Relaxed structures: CoNi

The amount of Au in CoNi was varied, by putting it in place of one Ni atom in cells of 36, 24 and 16 atoms. In each cell the atoms and the lattice relaxed.

Au substituting for Ni in CoNi (P-6m2), 8.33% Au, spin-polarized, relaxed in PBEsol (Quantum ESPRESSO):
{"group": "R32", "cell": {"a": 8.565, "c": 12.115}, "sites": [["Au", "3b", 0, 0, 0.5], ["Co", "9d", 0, 0.3337, 0], ["Co", "9d", 0, 0.8342, 0], ["Co", "18f", 0.0007, 0.8295, 0.6712], ["Ni", "6c", 0, 0, 0.1659], ["Ni", "9e", 0, 0.4995, 0.5], ["Ni", "18f", 0.0073, 0.5035, 0.8324]]}

Au substituting for Ni in CoNi (P-6m2), 12.5% Au, spin-polarized, relaxed in PBEsol (Quantum ESPRESSO):
{"group": "Fmm2", "cell": {"a": 8.116, "b": 9.933, "c": 8.602}, "sites": [["Au", "4a", 0, 0, 0.0834], ["Co", "8b", 0.25, 0.25, 0.2492], ["Co", "8d", 0.2427, 0, 0.7544], ["Co", "16e", 0.2439, 0.1284, 0.4979], ["Ni", "4a", 0, 0, 0.5829], ["Ni", "8c", 0, 0.1272, 0.3378], ["Ni", "8c", 0, 0.1284, 0.8289], ["Ni", "8c", 0, 0.2457, 0.5839]]}
